Relaxed structures: K2NaScF6

The outermost plane of F on both faces of a (100) film of K2NaScF6 was replaced by H, Cl or Br. The film has 40 atoms in its cell. They relaxed, at the in-plane lattice that an earlier step gave it.

A (100) film of K2NaScF6, about 12 Å thick, relaxed in PBEsol:
40
Lattice="8.5499 0 0 0 5.9308 0 0 0 24.4626" pbc="T T F"
F 0 1.44 6.675
F 4.275 5.016 6.698
K 2.25 0.081 7.583
K 6.3 0.081 7.583
Na 4.275 3.173 7.803
F 1.985 2.947 7.942
F 6.565 2.947 7.942
Sc 0 2.864 7.97
F 0 4.797 8.455
F 4.275 1.176 9.116
F 0 1.944 9.656
F 4.275 4.234 9.758
Na 0 5.875 10.672
F 2.259 0.001 10.768
Sc 4.275 0.019 10.76
F 6.291 0.001 10.768
K 2.225 2.945 10.845
K 6.325 2.945 10.845
F 4.275 1.672 11.911
F 0 4.042 11.99
F 4.275 4.855 12.472
F 0 1.294 12.551
K 2.05 0.021 13.617
K 6.5 0.021 13.617
Sc 0 2.946 13.703
F 2.016 2.964 13.694
F 6.534 2.964 13.694
Na 4.275 3.021 13.79
F 0 4.663 14.705
F 4.275 1.021 14.807
F 0 1.79 15.347
F 4.275 4.1 16.007
F 2.29 0.018 16.521
F 6.26 0.018 16.521
Sc 4.275 0.101 16.493
Na 0 5.723 16.66
K 2.025 2.885 16.88
K 6.524 2.885 16.88
F 4.275 1.525 17.787
F 0 3.88 17.765

A (100) film of K2NaScF6, about 12 Å thick, with H for the outermost F, relaxed in PBEsol:
40
Lattice="8.5499 0 0 0 5.9308 0 0 0 24.11" pbc="T T F"
H 0 1.661 6.423
H 4.275 4.961 6.428
K 2.229 0.176 7.35
K 6.321 0.176 7.35
Na 4.275 3.186 7.632
Sc 0 2.939 7.834
F 1.979 2.922 7.839
F 6.571 2.922 7.839
F 0 4.893 8.163
F 4.275 1.136 8.919
F 0 1.946 9.479
F 4.275 4.198 9.609
Na 0 5.892 10.502
F 2.258 5.923 10.594
Sc 4.275 5.929 10.577
F 6.292 5.923 10.594
K 2.225 2.925 10.689
K 6.325 2.925 10.689
F 4.275 1.652 11.732
F 0 4.046 11.804
F 4.275 4.85 12.306
F 0 1.314 12.378
K 2.05 0.04 13.421
K 6.5 0.04 13.421
Sc 0 2.967 13.533
F 2.017 2.973 13.516
F 6.533 2.973 13.516
Na 4.275 3.004 13.608
F 0 4.698 14.501
F 4.275 1.019 14.631
F 0 1.83 15.191
F 4.275 4.003 15.947
F 2.296 0.044 16.271
Sc 4.275 0.026 16.276
F 6.254 0.044 16.271
Na 0 5.71 16.478
K 2.046 2.789 16.76
K 6.504 2.789 16.76
H 4.275 1.304 17.687
H 0 3.935 17.682

A (100) film of K2NaScF6, about 12 Å thick, with Cl for the outermost F, relaxed in PBEsol:
40
Lattice="8.5499 0 0 0 5.9308 0 0 0 24.11" pbc="T T F"
Cl 4.275 4.943 5.846
Cl 0 1.64 5.859
K 2.208 0.161 7.464
K 6.342 0.161 7.464
Na 4.275 3.077 7.628
Sc 0 3.009 7.802
F 1.976 3.016 7.942
F 6.573 3.016 7.942
F 0 4.905 8.324
F 4.275 1.137 8.925
F 0 1.909 9.391
F 4.275 4.235 9.556
Na 0 5.904 10.513
F 2.261 0.003 10.602
Sc 4.275 0 10.587
F 6.289 0.003 10.602
K 2.217 2.935 10.667
K 6.333 2.935 10.667
F 4.275 1.658 11.734
F 0 4.056 11.812
F 4.275 4.841 12.298
F 0 1.308 12.376
K 2.058 0.031 13.443
K 6.492 0.031 13.443
Sc 0 2.966 13.523
F 2.014 2.962 13.508
F 6.536 2.962 13.508
Na 4.275 2.992 13.597
F 0 4.661 14.554
F 4.275 1.057 14.719
F 0 1.828 15.185
F 4.275 3.991 15.786
F 2.299 5.88 16.168
F 6.251 5.88 16.168
Sc 4.275 5.887 16.308
Na 0 5.82 16.481
K 2.067 2.805 16.646
K 6.483 2.805 16.646
Cl 4.275 1.325 18.251
Cl 0 3.953 18.264

A (100) film of K2NaScF6, about 12 Å thick, with Br for the outermost F, relaxed in PBEsol:
40
Lattice="8.5499 0 0 0 5.9308 0 0 0 24.11" pbc="T T F"
Br 4.275 4.98 5.638
Br 0 1.708 5.652
K 2.199 0.185 7.509
K 6.351 0.185 7.509
Na 4.275 3.08 7.603
Sc 0 3.044 7.792
F 1.975 3.045 7.961
F 6.575 3.045 7.961
F 0 4.928 8.345
F 4.275 1.159 8.941
F 0 1.895 9.351
F 4.275 4.254 9.537
Na 0 5.911 10.513
F 2.261 0.008 10.603
Sc 4.275 0.004 10.592
F 6.288 0.008 10.603
K 2.221 2.939 10.66
K 6.329 2.939 10.66
F 4.275 1.658 11.743
F 0 4.061 11.814
F 4.275 4.835 12.296
F 0 1.308 12.367
K 2.054 0.026 13.45
K 6.496 0.026 13.45
Sc 0 2.962 13.518
F 2.013 2.957 13.507
F 6.536 2.957 13.507
Na 4.275 2.985 13.597
F 0 4.642 14.573
F 4.275 1.071 14.759
F 0 1.807 15.169
F 4.275 3.968 15.765
F 2.3 5.851 16.149
F 6.25 5.851 16.149
Sc 4.275 5.852 16.318
Na 0 5.816 16.506
K 2.076 2.78 16.601
K 6.474 2.78 16.601
Br 4.275 1.257 18.458
Br 0 3.916 18.472
